Relaxed structures: Ni3In2Bi2

Films of Ni3In2Bi2 with (001) faces were cut to different thicknesses. Each has the bulk's composition, and bare surfaces. Indices refer to the conventional cell of the ordered crystal (C2/m). The in-plane lattice was held at the bulk's, and all atoms relaxed.

Ni3In2Bi2 (C2/m), relaxed in r2SCAN (VASP):
{"group": "C2/m", "cell": {"a": 12.443, "b": 4.192, "c": 5.414, "beta": 107.66}, "sites": [["Bi", "4i", 0.0763, 0.5, 0.3178], ["In", "4i", 0.1773, 0, 0.821], ["Ni", "2a", 0, 0, 0], ["Ni", "4i", 0.2148, 0, 0.3361]]}

Ni3In2Bi2 (C2/m), relaxed in PBEsol (VASP):
{"group": "C2/m", "cell": {"a": 12.358, "b": 4.159, "c": 5.377, "beta": 107.62}, "sites": [["Bi", "4i", 0.0757, 0.5, 0.3165], ["In", "4i", 0.176, 0, 0.8198], ["Ni", "2a", 0, 0, 0], ["Ni", "4i", 0.215, 0, 0.3368]]}

Ni3In2Bi2 (C2/m), relaxed in LDA (CP2K):
{"group": "C2/m", "cell": {"a": 12.199, "b": 4.14, "c": 5.33, "beta": 107.77}, "sites": [["Bi", "4i", 0.075, 0.5, 0.3179], ["In", "4i", 0.1767, 0, 0.8207], ["Ni", "2a", 0, 0, 0], ["Ni", "4i", 0.2147, 0, 0.3366]]}

The (001) surface of Ni3In2Bi2 (C2/m), 5.1 Å film, relaxed in r2SCAN (VASP):
7
Lattice="4.192 0 0 -2.096 6.2221 0 0 0 16.4521" pbc="T T F"
Bi 0 4.156 6.637
Ni 2.096 2.512 6.896
In 0 0.884 7.04
Ni 2.096 4.583 8.226
In 2.096 2.061 9.412
Ni 0 0.433 9.556
Bi 0 5.011 9.815

The (001) surface of Ni3In2Bi2 (C2/m), 5.1 Å film, relaxed in PBEsol (VASP):
7
Lattice="4.1591 0 0 -2.0796 6.1791 0 0 0 16.4521" pbc="T T F"
Bi 0 4.134 6.643
Ni 2.08 2.485 6.896
In 0 0.858 7.044
Ni 2.08 4.552 8.226
In 2.08 2.067 9.408
Ni 0 0.439 9.556
Bi 0 4.97 9.809

The (001) surface of Ni3In2Bi2 (C2/m), 5.1 Å film, relaxed in LDA (CP2K):
7
Lattice="4.1404 0 0 -2.0702 6.0989 0 0 0 16.4521" pbc="T T F"
Bi 0 4.134 6.639
Ni 2.07 2.478 6.93
In 0 0.883 7.05
Ni 2.07 4.493 8.226
In 2.07 2.004 9.402
Ni 0 0.408 9.522
Bi 0 4.851 9.814

The (001) surface of Ni3In2Bi2 (C2/m), 10.2 Å film, relaxed in r2SCAN (VASP):
14
Lattice="4.192 0 0 -2.096 6.2221 0 0 0 21.577" pbc="T T F"
Bi 0 4.132 6.37
Ni 2.096 2.57 6.822
In 0 0.917 7.214
Ni 2.096 4.667 8.119
In 2.096 2.085 9.26
Bi 0 5 9.712
Ni 0 0.472 9.961
Ni 2.096 0.834 11.616
Bi 0 2.528 11.865
In 2.096 5.443 12.317
Ni 2.096 2.861 13.458
In 2.096 0.389 14.363
Ni 2.096 4.958 14.755
Bi 0 3.396 15.207

The (001) surface of Ni3In2Bi2 (C2/m), 10.2 Å film, relaxed in PBEsol (VASP):
14
Lattice="4.1591 0 0 -2.0796 6.1791 0 0 0 21.577" pbc="T T F"
Bi 0 4.117 6.411
Ni 2.08 2.541 6.835
In 0 0.898 7.237
Ni 2.08 4.623 8.144
In 2.08 2.101 9.279
Bi 0 4.966 9.719
Ni 0 0.477 9.966
Ni 2.08 0.82 11.611
Bi 0 2.51 11.858
In 2.08 5.375 12.298
Ni 2.08 2.853 13.433
In 2.08 0.399 14.34
Ni 2.08 4.936 14.742
Bi 0 3.359 15.166

The (001) surface of Ni3In2Bi2 (C2/m), 10.2 Å film, relaxed in LDA (CP2K):
14
Lattice="4.1404 0 0 -2.0702 6.0989 0 0 0 21.577" pbc="T T F"
Bi 0 4.115 6.414
Ni 2.07 2.55 6.9
In 0 0.93 7.276
Ni 2.07 4.587 8.163
In 2.07 2.068 9.305
Bi 0 4.889 9.721
Ni 0 0.474 9.972
Ni 2.07 0.806 11.605
Bi 0 2.49 11.856
In 2.07 5.311 12.272
Ni 2.07 2.792 13.414
In 2.07 0.35 14.301
Ni 2.07 4.829 14.677
Bi 0 3.264 15.163

The (001) surface of Ni3In2Bi2 (C2/m), 15.4 Å film, relaxed in r2SCAN (VASP):
21
Lattice="4.192 0 0 -2.096 6.2221 0 0 0 26.7018" pbc="T T F"
Bi 0 4.127 6.391
Ni 2.096 2.568 6.817
In 0 0.914 7.193
Ni 2.096 4.667 8.105
In 2.096 2.057 9.239
Bi 0 5.011 9.695
Ni 0 0.444 9.968
Ni 2.096 0.805 11.632
Bi 0 2.533 11.702
In 2.096 5.443 12.419
Ni 2.096 2.945 13.351
In 2.096 0.446 14.283
Bi 0 3.357 15
Ni 2.096 5.084 15.069
Ni 0 5.445 16.734
Bi 0 0.879 17.007
In 2.096 3.833 17.463
Ni 2.096 1.222 18.596
In 0 4.975 19.509
Ni 2.096 3.321 19.885
Bi 0 1.762 20.311

The (001) surface of Ni3In2Bi2 (C2/m), 15.4 Å film, relaxed in PBEsol (VASP):
21
Lattice="4.1591 0 0 -2.0796 6.1791 0 0 0 26.7018" pbc="T T F"
Bi 0 4.115 6.442
Ni 2.08 2.541 6.835
In 0 0.894 7.229
Ni 2.08 4.624 8.141
In 2.08 2.085 9.266
Bi 0 4.981 9.715
Ni 0 0.454 9.983
Ni 2.08 0.798 11.637
Bi 0 2.526 11.719
In 2.08 5.394 12.417
Ni 2.08 2.924 13.351
In 2.08 0.455 14.285
Bi 0 3.323 14.982
Ni 2.08 5.051 15.064
Ni 0 5.394 16.719
Bi 0 0.868 16.987
In 2.08 3.764 17.435
Ni 2.08 1.224 18.561
In 0 4.954 19.473
Ni 2.08 3.308 19.867
Bi 0 1.734 20.26

The (001) surface of Ni3In2Bi2 (C2/m), 15.4 Å film, relaxed in LDA (CP2K):
21
Lattice="4.1404 0 0 -2.0702 6.0989 0 0 0 26.7018" pbc="T T F"
Bi 0 4.107 6.473
Ni 2.07 2.541 6.918
In 0 0.914 7.283
Ni 2.07 4.581 8.192
In 2.07 2.048 9.31
Bi 0 4.908 9.747
Ni 0 0.448 10.019
Ni 2.07 0.791 11.658
Bi 0 2.507 11.729
In 2.07 5.332 12.428
Ni 2.07 2.886 13.351
In 2.07 0.441 14.274
Bi 0 3.266 14.973
Ni 2.07 4.982 15.044
Ni 0 5.325 16.682
Bi 0 0.865 16.955
In 2.07 3.725 17.392
Ni 2.07 1.192 18.51
In 0 4.858 19.419
Ni 2.07 3.231 19.784
Bi 0 1.666 20.229
